Relaxed structures: TaPbS2

In TaPbS2, one Pb atom in 8 was replaced by In, Sb or Bi. All runs used one cell of 32 atoms, in which the atoms and the lattice relaxed.

TaPbS2 (P63/mmc), relaxed in PBEsol (CP2K):
{"group": "P6_3/mmc", "cell": {"a": 3.33, "c": 17.857}, "sites": [["Pb", "2a", 0, 0, 0], ["S", "4e", 0, 0, 0.164], ["Ta", "2d", "1/3", "2/3", 0.75]]}

In substituting for Pb in TaPbS2 (P63/mmc), 1 in 8, relaxed in LDA (VASP):
{"group": "P-3m1", "cell": {"a": 6.597, "c": 17.618}, "sites": [["In", "1a", 0, 0, 0], ["Pb", "1b", 0, 0, 0.5], ["Pb", "3e", 0, 0.5, 0], ["Pb", "3f", 0, 0.5, 0.5], ["S", "2c", 0, 0, 0.162], ["S", "2c", 0, 0, 0.3372], ["S", "6i", 0.0003, 0.5001, 0.8373], ["S", "6i", 0.0004, 0.5002, 0.3371], ["Ta", "2d", "1/3", "2/3", 0.7499], ["Ta", "6i", 0.1662, 0.3323, 0.2498]]}

In substituting for Pb in TaPbS2 (P63/mmc), 1 in 8, relaxed in r2SCAN (VASP):
{"group": "P-3m1", "cell": {"a": 6.718, "c": 17.868}, "sites": [["In", "1a", 0, 0, 0], ["Pb", "1b", 0, 0, 0.5], ["Pb", "3e", 0, 0.5, 0], ["Pb", "3f", 0, 0.5, 0.5], ["S", "2c", 0, 0, 0.1637], ["S", "2c", 0, 0, 0.3363], ["S", "6i", 0.0002, 0.5001, 0.8358], ["S", "6i", 0.0003, 0.5001, 0.3361], ["Ta", "2d", "1/3", "2/3", 0.7497], ["Ta", "6i", 0.1662, 0.3324, 0.2501]]}

Sb substituting for Pb in TaPbS2 (P63/mmc), 1 in 8, relaxed in LDA (VASP):
{"group": "P-3m1", "cell": {"a": 6.6, "c": 17.592}, "sites": [["Pb", "1b", 0, 0, 0.5], ["Pb", "3e", 0, 0.5, 0], ["Pb", "3f", 0, 0.5, 0.5], ["S", "2c", 0, 0, 0.16], ["S", "2c", 0, 0, 0.3363], ["S", "6i", 0.0008, 0.5004, 0.3365], ["S", "6i", 0.001, 0.5005, 0.8381], ["Sb", "1a", 0, 0, 0], ["Ta", "2d", "1/3", "2/3", 0.7506], ["Ta", "6i", 0.1662, 0.3324, 0.2487]]}

Sb substituting for Pb in TaPbS2 (P63/mmc), 1 in 8, relaxed in r2SCAN (VASP):
{"group": "P-3m1", "cell": {"a": 6.721, "c": 17.822}, "sites": [["Pb", "1b", 0, 0, 0.5], ["Pb", "3e", 0, 0.5, 0], ["Pb", "3f", 0, 0.5, 0.5], ["S", "2c", 0, 0, 0.1613], ["S", "2c", 0, 0, 0.3353], ["S", "6i", 0.0007, 0.5004, 0.3355], ["S", "6i", 0.0008, 0.5004, 0.8368], ["Sb", "1a", 0, 0, 0], ["Ta", "2d", "1/3", "2/3", 0.7505], ["Ta", "6i", 0.1662, 0.3324, 0.2487]]}

Bi substituting for Pb in TaPbS2 (P63/mmc), 1 in 8, relaxed in LDA (VASP):
{"group": "P-3m1", "cell": {"a": 6.609, "c": 17.629}, "sites": [["Bi", "1a", 0, 0, 0], ["Pb", "1b", 0, 0, 0.5], ["Pb", "3e", 0, 0.5, 0], ["Pb", "3f", 0, 0.5, 0.5], ["S", "2c", 0, 0, 0.1618], ["S", "2c", 0, 0, 0.3367], ["S", "6i", 0.0004, 0.5002, 0.3369], ["S", "6i", 0.0006, 0.5003, 0.8374], ["Ta", "2d", "1/3", "2/3", 0.7502], ["Ta", "6i", 0.1666, 0.3332, 0.2494]]}

Bi substituting for Pb in TaPbS2 (P63/mmc), 1 in 8, relaxed in r2SCAN (VASP):
{"group": "P-3m1", "cell": {"a": 6.73, "c": 17.858}, "sites": [["Bi", "1a", 0, 0, 0], ["Pb", "1b", 0, 0, 0.5], ["Pb", "3e", 0, 0.5, 0], ["Pb", "3f", 0, 0.5, 0.5], ["S", "2c", 0, 0, 0.1629], ["S", "2c", 0, 0, 0.3356], ["S", "6i", 0.0004, 0.5002, 0.3359], ["S", "6i", 0.0005, 0.5003, 0.8361], ["Ta", "2d", "1/3", "2/3", 0.7501], ["Ta", "6i", 0.1666, 0.3331, 0.2495]]}

Bi substituting for Pb in TaPbS2 (P63/mmc), 1 in 8, relaxed in PBEsol (CP2K):
{"group": "P-3m1", "cell": {"a": 6.669, "c": 17.847}, "sites": [["Bi", "1a", 0, 0, 0], ["Pb", "1b", 0, 0, 0.5], ["Pb", "3e", 0, 0.5, 0], ["Pb", "3f", 0, 0.5, 0.5], ["S", "2c", 0, 0, 0.1634], ["S", "2c", 0, 0, 0.3356], ["S", "6i", 0.0003, 0.5002, 0.3358], ["S", "6i", 0.0005, 0.5003, 0.8361], ["Ta", "2d", "1/3", "2/3", 0.7501], ["Ta", "6i", 0.1666, 0.3331, 0.2496]]}
